Relaxed structures: Cu2PSe4

Films of Cu2PSe4 with (101) faces were cut to different thicknesses. Each has the bulk's composition, and bare surfaces. Indices refer to the conventional cell of the ordered crystal (I-42m). The in-plane lattice was held at the bulk's, and all atoms relaxed.

The (101) surface of Cu2PSe4 (I-42m), 4.8 Å film, relaxed in r2SCAN:
7
Lattice="6.3343 -0.0499 0 -2.4979 5.0905 0 0 0 16.5152" pbc="T T F"
Se 3.593 0.381 6.514
Se 0.444 1.528 7.326
Cu 2.914 4.72 7.761
P 2.496 1.105 8.258
Cu -0.619 2.986 8.754
Se 3.417 2.987 9.189
Se -0.1 4.885 10.001

The (101) surface of Cu2PSe4 (I-42m), 4.8 Å film, relaxed in PBEsol:
7
Lattice="6.2912 0.0025 0 -2.4397 4.9719 0 0 0 16.5152" pbc="T T F"
Se 3.616 0.409 6.522
Se 0.45 1.51 7.259
Cu 2.968 4.669 7.804
P 2.483 1.115 8.258
Cu -0.625 2.906 8.711
Se 3.415 2.965 9.256
Se -0.091 4.759 9.993

The (101) surface of Cu2PSe4 (I-42m), 9.7 Å film, relaxed in r2SCAN:
14
Lattice="6.3343 -0.0499 0 -2.4979 5.0905 0 0 0 21.3425" pbc="T T F"
Se 3.349 0.267 6.385
Se 0.326 1.615 7.546
Cu 2.768 4.782 7.535
P 2.429 1.124 8.163
Se 3.369 3.045 8.915
Cu -0.662 2.7 9.4
Se 0.164 4.862 9.951
Se -0.435 1.41 11.392
Cu 1.78 0.74 11.943
Se 2.876 2.803 12.428
P 4.971 2.371 13.18
Cu 1.871 4.342 13.808
Se -0.465 4.385 13.796
Se 5.086 1.119 14.958

The (101) surface of Cu2PSe4 (I-42m), 9.7 Å film, relaxed in PBEsol:
14
Lattice="6.2912 0.0025 0 -2.4397 4.9719 0 0 0 21.3425" pbc="T T F"
Se 3.37 0.287 6.42
Se 0.355 1.633 7.53
Cu 2.825 4.759 7.604
P 2.447 1.136 8.203
Se 3.376 3.05 9.013
Cu -0.631 2.622 9.4
Se 0.246 4.732 9.985
Se -0.419 1.322 11.358
Cu 1.787 0.725 11.942
Se 2.848 2.792 12.329
P 4.93 2.355 13.14
Cu 1.833 4.272 13.738
Se -0.474 4.311 13.813
Se 5.037 1.104 14.922

The (101) surface of Cu2PSe4 (I-42m), 14.5 Å film, relaxed in r2SCAN:
21
Lattice="6.3343 -0.0499 0 -2.4979 5.0905 0 0 0 26.1699" pbc="T T F"
Se 3.329 0.272 6.343
Se 0.306 1.627 7.506
Cu 2.754 4.793 7.49
P 2.411 1.132 8.119
Se 3.328 3.055 8.882
Cu -0.702 2.71 9.353
Se 0.143 4.867 9.906
Se -0.515 1.366 11.324
Cu 1.733 0.804 11.841
Se 2.797 2.833 12.514
P 4.914 2.37 13.085
Se -0.491 4.378 13.656
Cu 1.765 3.978 14.329
Se 5.193 1.009 14.846
Se 2.022 2.631 16.264
Cu 4.245 1.98 16.817
Se -0.991 4.093 17.288
P 1.091 3.642 18.051
Cu 0.483 0.52 18.68
Se 4.486 0.52 18.664
Se 1.21 2.39 19.827

The (101) surface of Cu2PSe4 (I-42m), 14.5 Å film, relaxed in PBEsol:
21
Lattice="6.2912 0.0025 0 -2.4397 4.9719 0 0 0 26.1699" pbc="T T F"
Se 3.387 0.295 6.417
Se 0.378 1.668 7.531
Cu 2.859 4.791 7.59
P 2.474 1.162 8.196
Se 3.368 3.08 9.018
Cu -0.637 2.655 9.392
Se 0.265 4.758 9.981
Se -0.491 1.289 11.323
Cu 1.748 0.816 11.855
Se 2.782 2.843 12.479
P 4.899 2.366 13.085
Se -0.474 4.33 13.691
Cu 1.763 3.908 14.315
Se 5.198 0.996 14.847
Se 1.992 2.521 16.189
Cu 4.206 1.947 16.778
Se -1.02 4.012 17.152
P 1.044 3.545 17.974
Cu 0.378 0.489 18.58
Se 4.366 0.54 18.639
Se 1.172 2.292 19.753
